Relaxed structures: Ge2SiC

Hydrostatic pressure was applied to Ge2SiC. The atoms and the lattice relaxed at each pressure.

Ge2SiC (P3m1), unstable to distortion according to a learned potential, relaxed in rev-vdW-DF2 (VASP):
{"group": "P3m1", "cell": {"a": 3.026, "c": 8.338}, "sites": [["C", "1a", 0, 0, 0.4488], ["Ge", "1a", 0, 0, 0.2047], ["Ge", "1b", "1/3", "2/3", 0.8243], ["Si", "1b", "1/3", "2/3", 0.5223]]}

Ge2SiC (P3m1), unstable to distortion according to a learned potential, relaxed in LDA (CP2K):
{"group": "P3m1", "cell": {"a": 2.979, "c": 8.095}, "sites": [["C", "1a", 0, 0, 0.4475], ["Ge", "1a", 0, 0, 0.2008], ["Ge", "1b", "1/3", "2/3", 0.8289], ["Si", "1b", "1/3", "2/3", 0.5228]]}

Ge2SiC (P3m1), at 0.5 GPa, relaxed in rev-vdW-DF2 (VASP):
{"group": "P3m1", "cell": {"a": 3.021, "c": 8.293}, "sites": [["C", "1a", 0, 0, 0.4485], ["Ge", "1a", 0, 0, 0.2033], ["Ge", "1b", "1/3", "2/3", 0.8257], ["Si", "1b", "1/3", "2/3", 0.5225]]}

Ge2SiC (P3m1), at 0.5 GPa, relaxed in LDA (CP2K):
{"group": "P3m1", "cell": {"a": 2.975, "c": 8.061}, "sites": [["C", "1a", 0, 0, 0.4473], ["Ge", "1a", 0, 0, 0.1997], ["Ge", "1b", "1/3", "2/3", 0.83], ["Si", "1b", "1/3", "2/3", 0.523]]}

Ge2SiC (P3m1), at 1 GPa, relaxed in rev-vdW-DF2 (VASP):
{"group": "P3m1", "cell": {"a": 3.015, "c": 8.253}, "sites": [["C", "1a", 0, 0, 0.4483], ["Ge", "1a", 0, 0, 0.2021], ["Ge", "1b", "1/3", "2/3", 0.8269], ["Si", "1b", "1/3", "2/3", 0.5227]]}

Ge2SiC (P3m1), at 1 GPa, relaxed in LDA (CP2K):
{"group": "P3m1", "cell": {"a": 2.971, "c": 8.029}, "sites": [["C", "1a", 0, 0, 0.4472], ["Ge", "1a", 0, 0, 0.1987], ["Ge", "1b", "1/3", "2/3", 0.831], ["Si", "1b", "1/3", "2/3", 0.5232]]}

Ge2SiC (P3m1), at 1.5 GPa, relaxed in rev-vdW-DF2 (VASP):
{"group": "P3m1", "cell": {"a": 3.011, "c": 8.219}, "sites": [["C", "1a", 0, 0, 0.4481], ["Ge", "1a", 0, 0, 0.2011], ["Ge", "1b", "1/3", "2/3", 0.8279], ["Si", "1b", "1/3", "2/3", 0.5229]]}

Ge2SiC (P3m1), at 1.5 GPa, relaxed in LDA (CP2K):
{"group": "P3m1", "cell": {"a": 2.966, "c": 7.997}, "sites": [["C", "1a", 0, 0, 0.447], ["Ge", "1a", 0, 0, 0.1977], ["Ge", "1b", "1/3", "2/3", 0.8319], ["Si", "1b", "1/3", "2/3", 0.5233]]}
